Relaxed structures: Ti2WSi2

One point defect at a time was put into Ti2WSi2: Si vacancy; Ti vacancy; W vacancy. The perfect cell has 30 atoms. Its lattice was held, and the atoms relaxed.

A neutral Si vacancy in Ti2WSi2 (P4/mbm), 30-atom cell, relaxed in r2SCAN:
{"group": "Amm2", "cell": {"a": 10.377, "b": 9.208, "c": 9.208}, "sites": [["Si", "2a", 0, 0, 0.117], ["Si", "4c", 0.3298, 0, 0.872], ["Si", "4c", 0.3329, 0, 0.1292], ["Si", "4d", 0, 0.1292, 0.5001], ["Si", "8f", 0.3312, 0.128, 0.5011], ["Ti", "2b", 0.5, 0, 0.3296], ["Ti", "2b", 0.5, 0, 0.6729], ["Ti", "4c", 0.1605, 0, 0.6751], ["Ti", "4c", 0.1627, 0, 0.3263], ["Ti", "4e", 0.5, 0.1729, 0.0008], ["Ti", "8f", 0.1646, 0.1733, 0.9998], ["W", "4d", 0, 0.2492, 0.2494], ["W", "8f", 0.3316, 0.2494, 0.25]]}

A neutral Si vacancy in Ti2WSi2 (P4/mbm), 30-atom cell, relaxed in PBEsol:
{"group": "Amm2", "cell": {"a": 10.251, "b": 9.188, "c": 9.188}, "sites": [["Si", "2a", 0, 0, 0.1171], ["Si", "4c", 0.3304, 0, 0.8717], ["Si", "4c", 0.3328, 0, 0.1293], ["Si", "4d", 0, 0.1294, 0.5007], ["Si", "8f", 0.331, 0.1283, 0.5013], ["Ti", "2b", 0.5, 0, 0.3297], ["Ti", "2b", 0.5, 0, 0.6726], ["Ti", "4c", 0.1606, 0, 0.6761], ["Ti", "4c", 0.1627, 0, 0.3263], ["Ti", "4e", 0.5, 0.1729, 0.0007], ["Ti", "8f", 0.1646, 0.1726, 0.9986], ["W", "4d", 0, 0.2492, 0.2499], ["W", "8f", 0.3316, 0.2495, 0.2502]]}

A neutral Ti vacancy in Ti2WSi2 (P4/mbm), 30-atom cell, relaxed in r2SCAN:
{"group": "Amm2", "cell": {"a": 10.377, "b": 9.208, "c": 9.208}, "sites": [["Si", "2b", 0.5, 0, 0.1294], ["Si", "2b", 0.5, 0, 0.8725], ["Si", "4c", 0.1463, 0, 0.8551], ["Si", "4c", 0.1688, 0, 0.1232], ["Si", "4e", 0.5, 0.1281, 0.501], ["Si", "8f", 0.1584, 0.126, 0.5074], ["Ti", "2a", 0, 0, 0.3208], ["Ti", "4c", 0.3306, 0, 0.3302], ["Ti", "4c", 0.3311, 0, 0.6744], ["Ti", "4d", 0, 0.1712, 0.0035], ["Ti", "8f", 0.3313, 0.1735, 0.9971], ["W", "4e", 0.5, 0.2498, 0.2503], ["W", "8f", 0.1692, 0.2462, 0.2529]]}

A neutral Ti vacancy in Ti2WSi2 (P4/mbm), 30-atom cell, relaxed in PBEsol:
{"group": "Amm2", "cell": {"a": 10.251, "b": 9.188, "c": 9.188}, "sites": [["Si", "2b", 0.5, 0, 0.1299], ["Si", "2b", 0.5, 0, 0.8721], ["Si", "4c", 0.1432, 0, 0.8525], ["Si", "4c", 0.1693, 0, 0.1232], ["Si", "4e", 0.5, 0.1285, 0.5012], ["Si", "8f", 0.1574, 0.1263, 0.5082], ["Ti", "2a", 0, 0, 0.3207], ["Ti", "4c", 0.3303, 0, 0.3307], ["Ti", "4c", 0.331, 0, 0.6745], ["Ti", "4d", 0, 0.1705, 0.0044], ["Ti", "8f", 0.3311, 0.1735, 0.9965], ["W", "4e", 0.5, 0.2496, 0.2503], ["W", "8f", 0.169, 0.2459, 0.2532]]}

A neutral W vacancy in Ti2WSi2 (P4/mbm), 30-atom cell, relaxed in r2SCAN:
{"group": "P4/m", "cell": {"a": 6.511, "c": 10.377}, "sites": [["Si", "4j", 0.123, 0.3683, 0], ["Si", "8l", 0.1269, 0.37, 0.3324], ["Ti", "4k", 0.1736, 0.6707, 0.5], ["Ti", "8l", 0.1751, 0.6704, 0.1659], ["W", "1c", 0.5, 0.5, 0], ["W", "2g", 0, 0, 0.3429], ["W", "2h", 0.5, 0.5, 0.3297]]}

A neutral W vacancy in Ti2WSi2 (P4/mbm), 30-atom cell, relaxed in PBEsol:
{"group": "P4/m", "cell": {"a": 6.497, "c": 10.251}, "sites": [["Si", "4j", 0.1221, 0.3658, 0], ["Si", "8l", 0.1271, 0.3697, 0.3324], ["Ti", "4k", 0.1736, 0.6708, 0.5], ["Ti", "8l", 0.1757, 0.669, 0.1662], ["W", "1c", 0.5, 0.5, 0], ["W", "2g", 0, 0, 0.342], ["W", "2h", 0.5, 0.5, 0.3309]]}
